CaPtPdGa5 (Imm2)

The starting structure is a calculated one from the Open Quantum Materials Database.

We optimised the atoms and lattice with plane-wave r2SCAN in VASP, keeping the symmetry. For comparison we relaxed it with the machine-learned potential SevenNet-l3i5.

Computing times, on virtual CPUs of a shared Intel Xeon server
Method | k-points | One run
r2SCAN (VASP) | 10×10×10 | not given
r2SCAN (GPAW) | 10×10×10 | 14 min on 8 CPUs
OFR2 (VASP) | 10×10×10 | not given
SevenNet-l3i5 | n/a | under 1 s on 1 CPU
One run is the wall time to compute the 8-atom cell from scratch, at fixed geometry with those k-points, plus any analysis of its bands, orbitals and charges, which differs between methods.

The density of states is a broadened average over interpolated bands, and can be 20% or more from the value at the Fermi level itself.

Property | r2SCAN | SevenNet-l3i5
Formation energy (eV/atom) | −0.604 | −0.579
Volume per atom (Å³) | 18.12 | 18.58
Bulk modulus (GPa) | n/a | 70
Density of states at E_F (states/eV per atom) | 0.27 | n/a

It has no band gap in r2SCAN.

At 0 K, SevenNet-l3i5 finds a vibration that is very soft or unstable.

data_CaPtPdGa5
_symmetry_space_group_name_H-M 'Imm2'
_symmetry_Int_Tables_number 44
_cell_length_a 3.984
_cell_length_b 7.337
_cell_length_c 9.921
_cell_angle_alpha 90
_cell_angle_beta 90
_cell_angle_gamma 90
loop_
_atom_site_label
_atom_site_fract_x
_atom_site_fract_y
_atom_site_fract_z
Ca1 0 0 0.9999
Ga1 0 0.5 0.0006
Ga2 0 0.1942 0.3597
Ga3 0 0.1948 0.6479
Pd1 0.5 0 0.2578
Pt1 0 0.5 0.2463